Computed properties of TaCo5Al4 (P4/mmm)

The starting structure is a calculated one from the Alexandria database (agm003647980).

Method
The geometry is from r2SCAN (VASP, 450 eV cutoff) under symmetry constraints. Single-point runs followed with the hybrid HSE06 (VASP). Values from PBEsol (VASP) and the machine-learned potential PET-OMat-S follow a separate relaxation.

Computing times, on virtual CPUs of a shared AMD EPYC server
Method | k-points | One run
r2SCAN (VASP) | 12×12×2 | not given
r2SCAN (GPAW) | 12×12×2 | 2.6 min on 8 CPUs
PBEsol (VASP) | 12×12×2 | not given
OFR2 (VASP) | 12×12×2 | not given
HSE06 (VASP) | 12×12×2 | not given
PET-OMat-S | n/a | under 1 s on 1 CPU
PBEsol+DMFT (w2dynamics) | 12×12×2 | not given
One run is the wall time to compute the 10-atom cell from scratch, at fixed geometry with those k-points, plus any analysis of its bands, orbitals and charges, which differs between methods. HSE06 (VASP) takes its exact exchange from every second k-point along each axis. DMFT's k-points and times are for primitive cells, which can have fewer atoms, and one run covers its bands and all the iterations of its loop.

The properties listed below are for a state with no moment on Co. HSE06 tends to make a metal's bands too wide and its moments too large, so a GGA is often nearer to measurement. The density of states is a broadened average over interpolated bands, and can be 20% or more from the value at the Fermi level itself.

Structure
The crystal is tetragonal (P4/mmm). Its primitive cell in POSCAR format:
TaCo5Al4
1.0
2.7947 0 0
0 2.7947 0
0 0 15.0392
Al Co Ta
4 5 1
Direct
0 0 0.2139
0 0 0.7861
0 0 0.405
0 0 0.595
0.5 0.5 0.5
0.5 0.5 0.1197
0.5 0.5 0.8803
0.5 0.5 0.3114
0.5 0.5 0.6886
0 0 0

Properties
Formation energy (eV/atom): r2SCAN gives −0.473, PBEsol gives −0.548, PET-OMat-S gives −0.523
Volume per atom (Å³): r2SCAN gives 11.75, PBEsol gives 11.72, PET-OMat-S gives 12.10
Bulk modulus (GPa): PET-OMat-S gives 183
Density of states at E_F (states/eV per atom): r2SCAN gives 0.35, HSE06 gives 0.18, PBEsol gives 0.41

It has no band gap in r2SCAN, and the states at the Fermi level are mainly Co d. It has none in HSE06 either. The force field EAM has no result, as it relaxes the crystal to another structure. Dynamical mean-field theory (PBEsol+DMFT in w2dynamics; U = 7.3 eV and J = 0.88 eV on Co d) describes the paramagnet at 600 K. Such results depend on U and J. The paramagnet is a Fermi liquid. It has a mass enhancement of 1.3 and no large unscreened d moment.

Stability
At 0 K, PET-OMat-S finds no imaginary vibration in a supercell of 40 atoms.